Relaxed structures: SrNiO3

In SrNiO3, every Sr atom was replaced by Ca, Ba, La or Pb. Each began in the structure of SrNiO3, and the atoms and the lattice relaxed within its symmetry.

SrNiO3 (Pm-3m), spin-polarized, relaxed in r2SCAN (our DFT code):
{"group": "Pm-3m", "cell": {"a": 3.803}, "sites": [["Ni", "1b", 0.5, 0.5, 0.5], ["O", "3c", 0, 0.5, 0.5], ["Sr", "1a", 0, 0, 0]]}

SrNiO3 (Pm-3m), spin-polarized, relaxed in PBEsol (our DFT code):
{"group": "Pm-3m", "cell": {"a": 3.784}, "sites": [["Ni", "1b", 0.5, 0.5, 0.5], ["O", "3c", 0, 0.5, 0.5], ["Sr", "1a", 0, 0, 0]]}

SrNiO3 (Pm-3m), spin-polarized, relaxed in AM05+U (VASP) (doubtful):
{"group": "Pm-3m", "cell": {"a": 3.798}, "sites": [["Ni", "1b", 0.5, 0.5, 0.5], ["O", "3c", 0, 0.5, 0.5], ["Sr", "1a", 0, 0, 0]]}

SrNiO3 (Pm-3m), spin-polarized, relaxed in HSE12s (our DFT code) (doubtful):
{"group": "Pm-3m", "cell": {"a": 3.826}, "sites": [["Ni", "1b", 0.5, 0.5, 0.5], ["O", "3c", 0, 0.5, 0.5], ["Sr", "1a", 0, 0, 0]]}

CaNiO3 (Pm-3m), spin-polarized, unstable to distortion according to a learned potential, relaxed in PBEsol (our DFT code) (doubtful):
{"group": "Pm-3m", "cell": {"a": 3.705}, "sites": [["Ca", "1a", 0, 0, 0], ["Ni", "1b", 0.5, 0.5, 0.5], ["O", "3c", 0, 0.5, 0.5]]}

CaNiO3 (Pm-3m), spin-polarized, unstable to distortion according to a learned potential, relaxed in AM05+U (VASP):
{"group": "Pm-3m", "cell": {"a": 3.702}, "sites": [["Ca", "1a", 0, 0, 0], ["Ni", "1b", 0.5, 0.5, 0.5], ["O", "3c", 0, 0.5, 0.5]]}

CaNiO3 (Pm-3m), spin-polarized, unstable to distortion according to a learned potential, relaxed in HSE06 (our DFT code) (doubtful):
{"group": "Pm-3m", "cell": {"a": 3.713}, "sites": [["Ca", "1a", 0, 0, 0], ["Ni", "1b", 0.5, 0.5, 0.5], ["O", "3c", 0, 0.5, 0.5]]}

CaNiO3 (Pm-3m), spin-polarized, unstable to distortion according to a learned potential, relaxed in HSE12s (our DFT code):
{"group": "Pm-3m", "cell": {"a": 3.731}, "sites": [["Ca", "1a", 0, 0, 0], ["Ni", "1b", 0.5, 0.5, 0.5], ["O", "3c", 0, 0.5, 0.5]]}

BaNiO3 (Pm-3m), spin-polarized, relaxed in r2SCAN (our DFT code):
{"group": "Pm-3m", "cell": {"a": 3.914}, "sites": [["Ba", "1a", 0, 0, 0], ["Ni", "1b", 0.5, 0.5, 0.5], ["O", "3c", 0, 0.5, 0.5]]}

BaNiO3 (Pm-3m), spin-polarized, relaxed in PBEsol (our DFT code):
{"group": "Pm-3m", "cell": {"a": 3.881}, "sites": [["Ba", "1a", 0, 0, 0], ["Ni", "1b", 0.5, 0.5, 0.5], ["O", "3c", 0, 0.5, 0.5]]}

BaNiO3 (Pm-3m), spin-polarized, relaxed in AM05+U (VASP) (doubtful):
{"group": "Pm-3m", "cell": {"a": 3.919}, "sites": [["Ba", "1a", 0, 0, 0], ["Ni", "1b", 0.5, 0.5, 0.5], ["O", "3c", 0, 0.5, 0.5]]}

BaNiO3 (Pm-3m), spin-polarized, relaxed in HSE06 (our DFT code) (doubtful):
{"group": "Pm-3m", "cell": {"a": 3.942}, "sites": [["Ba", "1a", 0, 0, 0], ["Ni", "1b", 0.5, 0.5, 0.5], ["O", "3c", 0, 0.5, 0.5]]}

BaNiO3 (Pm-3m), spin-polarized, relaxed in HSE12s (our DFT code) (doubtful):
{"group": "Pm-3m", "cell": {"a": 3.968}, "sites": [["Ba", "1a", 0, 0, 0], ["Ni", "1b", 0.5, 0.5, 0.5], ["O", "3c", 0, 0.5, 0.5]]}

LaNiO3 (Pm-3m), unstable to distortion according to a learned potential, relaxed in r2SCAN (our DFT code):
{"group": "Pm-3m", "cell": {"a": 3.805}, "sites": [["La", "1a", 0, 0, 0], ["Ni", "1b", 0.5, 0.5, 0.5], ["O", "3c", 0, 0.5, 0.5]]}

LaNiO3 (Pm-3m), unstable to distortion according to a learned potential, relaxed in AM05+U (VASP):
{"group": "Pm-3m", "cell": {"a": 3.753}, "sites": [["La", "1a", 0, 0, 0], ["Ni", "1b", 0.5, 0.5, 0.5], ["O", "3c", 0, 0.5, 0.5]]}

LaNiO3 (Pm-3m), unstable to distortion according to a learned potential, relaxed in HSE06 (our DFT code):
{"group": "Pm-3m", "cell": {"a": 3.791}, "sites": [["La", "1a", 0, 0, 0], ["Ni", "1b", 0.5, 0.5, 0.5], ["O", "3c", 0, 0.5, 0.5]]}

PbNiO3 (Pm-3m), unstable to distortion according to a learned potential, relaxed in PBEsol (our DFT code):
{"group": "Pm-3m", "cell": {"a": 3.773}, "sites": [["Ni", "1b", 0.5, 0.5, 0.5], ["O", "3c", 0, 0.5, 0.5], ["Pb", "1a", 0, 0, 0]]}

PbNiO3 (Pm-3m), unstable to distortion according to a learned potential, relaxed in AM05+U (VASP):
{"group": "Pm-3m", "cell": {"a": 3.723}, "sites": [["Ni", "1b", 0.5, 0.5, 0.5], ["O", "3c", 0, 0.5, 0.5], ["Pb", "1a", 0, 0, 0]]}

PbNiO3 (Pm-3m), unstable to distortion according to a learned potential, relaxed in HSE06 (our DFT code):
{"group": "Pm-3m", "cell": {"a": 3.771}, "sites": [["Ni", "1b", 0.5, 0.5, 0.5], ["O", "3c", 0, 0.5, 0.5], ["Pb", "1a", 0, 0, 0]]}

PbNiO3 (Pm-3m), unstable to distortion according to a learned potential, relaxed in HSE12s (our DFT code):
{"group": "Pm-3m", "cell": {"a": 3.749}, "sites": [["Ni", "1b", 0.5, 0.5, 0.5], ["O", "3c", 0, 0.5, 0.5], ["Pb", "1a", 0, 0, 0]]}

BaNiO3 (Pm-3m), held on the lattice of SrNiO3, spin-polarized, relaxed in r2SCAN (our DFT code):
{"group": "Pm-3m", "cell": {"a": 3.803}, "sites": [["Ba", "1a", 0, 0, 0], ["Ni", "1b", 0.5, 0.5, 0.5], ["O", "3c", 0, 0.5, 0.5]]}

BaNiO3 (Pm-3m), held on the lattice of SrNiO3, spin-polarized, relaxed in PBEsol (our DFT code):
{"group": "Pm-3m", "cell": {"a": 3.784}, "sites": [["Ba", "1a", 0, 0, 0], ["Ni", "1b", 0.5, 0.5, 0.5], ["O", "3c", 0, 0.5, 0.5]]}

BaNiO3 (Pm-3m), held on the lattice of SrNiO3, spin-polarized, relaxed in AM05+U (VASP) (doubtful):
{"group": "Pm-3m", "cell": {"a": 3.798}, "sites": [["Ba", "1a", 0, 0, 0], ["Ni", "1b", 0.5, 0.5, 0.5], ["O", "3c", 0, 0.5, 0.5]]}

BaNiO3 (Pm-3m), held on the lattice of SrNiO3, spin-polarized, relaxed in HSE06 (our DFT code) (doubtful):
{"group": "Pm-3m", "cell": {"a": 3.81}, "sites": [["Ba", "1a", 0, 0, 0], ["Ni", "1b", 0.5, 0.5, 0.5], ["O", "3c", 0, 0.5, 0.5]]}

BaNiO3 (Pm-3m), held on the lattice of SrNiO3, spin-polarized, relaxed in HSE12s (our DFT code) (doubtful):
{"group": "Pm-3m", "cell": {"a": 3.826}, "sites": [["Ba", "1a", 0, 0, 0], ["Ni", "1b", 0.5, 0.5, 0.5], ["O", "3c", 0, 0.5, 0.5]]}
